Relaxed structures: TiO2

In TiO2, every Ti atom was replaced by C, Ge or Sn. Each began in the structure of TiO2, and the atoms and the lattice relaxed within its symmetry.

SnO2 (P6222), held on the lattice of TiO2, relaxed in PBEsol (VASP):
{"group": "P6_222", "cell": {"a": 5.713, "c": 6.274}, "sites": [["O", "6j", 0.1787, 0.3574, 0.5], ["Sn", "3c", 0, 0.5, "2/3"]]}
